Relaxed structures: ZrNiSi

Films of ZrNiSi were cut with (001) or (100) faces. Each has the bulk's composition, and bare surfaces. Indices refer to the conventional cell of the ordered crystal (I4/mmm). The in-plane lattice was held at the bulk's, and all atoms relaxed.

ZrNiSi (I4/mmm), relaxed in PBEsol (GPAW):
{"group": "I4/mmm", "cell": {"a": 3.713, "c": 12.901}, "sites": [["Ni", "4c", 0, 0.5, 0], ["Si", "4e", 0, 0, 0.3868], ["Zr", "4e", 0, 0, 0.1691]]}

The (001) surface of ZrNiSi (I4/mmm), 12.9 Å film, relaxed in r2SCAN (VASP):
12
Lattice="3.7368 0 0 0 3.7368 0 0 0 23.8122" pbc="T T F"
Zr 1.868 1.868 6.659
Si 0 0 7.175
Ni 1.868 0 8.642
Ni 0 1.868 8.642
Si 0 0 10.076
Zr 1.868 1.868 10.898
Zr 0 0 12.914
Si 1.868 1.868 13.737
Ni 1.868 0 15.17
Ni 0 1.868 15.17
Si 1.868 1.868 16.637
Zr 0 0 17.153

The (001) surface of ZrNiSi (I4/mmm), 12.9 Å film, relaxed in PBEsol (GPAW):
12
Lattice="3.7128 0 0 0 3.7128 0 0 0 23.8122" pbc="T T F"
Zr 1.856 1.856 6.667
Si 0 0 7.172
Ni 1.856 0 8.656
Ni 0 1.856 8.656
Si 0 0 10.11
Zr 1.856 1.856 10.905
Zr 0 0 12.907
Si 1.856 1.856 13.703
Ni 1.856 0 15.156
Ni 0 1.856 15.156
Si 1.856 1.856 16.64
Zr 0 0 17.145

The (100) surface of ZrNiSi (I4/mmm), 11.1 Å film, relaxed in r2SCAN (VASP):
36
Lattice="12.9543 0 0 0 3.7368 0 0 0 22.285" pbc="T T F"
Si 1.363 1.868 6.425
Si 11.591 1.868 6.425
Zr 4.536 1.868 6.519
Zr 8.418 1.868 6.519
Ni 0 0 6.57
Ni 6.477 0 6.642
Zr 2.202 0 8.262
Zr 10.752 0 8.262
Ni 0 1.868 8.328
Si 5.009 0 8.421
Si 7.946 0 8.421
Ni 6.477 1.868 8.438
Ni 0 0 10.147
Si 1.457 1.868 10.157
Si 11.497 1.868 10.157
Ni 6.477 0 10.283
Zr 4.281 1.868 10.262
Zr 8.674 1.868 10.262
Zr 2.197 0 12.023
Zr 10.758 0 12.023
Ni 0 1.868 12.002
Si 5.02 0 12.128
Si 7.935 0 12.128
Ni 6.477 1.868 12.138
Ni 0 0 13.847
Si 1.469 1.868 13.864
Si 11.486 1.868 13.864
Ni 6.477 0 13.957
Zr 4.275 1.868 14.023
Zr 8.679 1.868 14.023
Ni 0 1.868 15.643
Ni 6.477 1.868 15.715
Zr 1.941 0 15.766
Zr 11.014 0 15.766
Si 5.114 0 15.86
Si 7.84 0 15.86

The (100) surface of ZrNiSi (I4/mmm), 11.1 Å film, relaxed in PBEsol (GPAW):
36
Lattice="12.9012 0 0 0 3.7128 0 0 0 22.285" pbc="T T F"
Si 1.394 1.856 6.445
Si 11.508 1.856 6.445
Ni 0 0 6.6
Zr 4.488 1.856 6.558
Zr 8.413 1.856 6.558
Ni 6.451 0 6.655
Zr 2.205 0 8.277
Zr 10.696 0 8.277
Ni 0 1.856 8.332
Si 4.977 0 8.442
Si 7.924 0 8.442
Ni 6.451 1.856 8.448
Ni 0 0 10.142
Si 1.473 1.856 10.155
Si 11.428 1.856 10.155
Ni 6.451 0 10.295
Zr 4.261 1.856 10.27
Zr 8.64 1.856 10.27
Zr 2.19 0 12.015
Zr 10.712 0 12.015
Ni 0 1.856 11.99
Si 4.978 0 12.13
Si 7.924 0 12.13
Ni 6.451 1.856 12.143
Ni 0 0 13.837
Si 1.473 1.856 13.843
Si 11.428 1.856 13.843
Ni 6.451 0 13.953
Zr 4.246 1.856 14.008
Zr 8.655 1.856 14.008
Ni 0 1.856 15.63
Zr 1.962 0 15.727
Zr 10.939 0 15.727
Ni 6.451 1.856 15.685
Si 5.057 0 15.84
Si 7.844 0 15.84
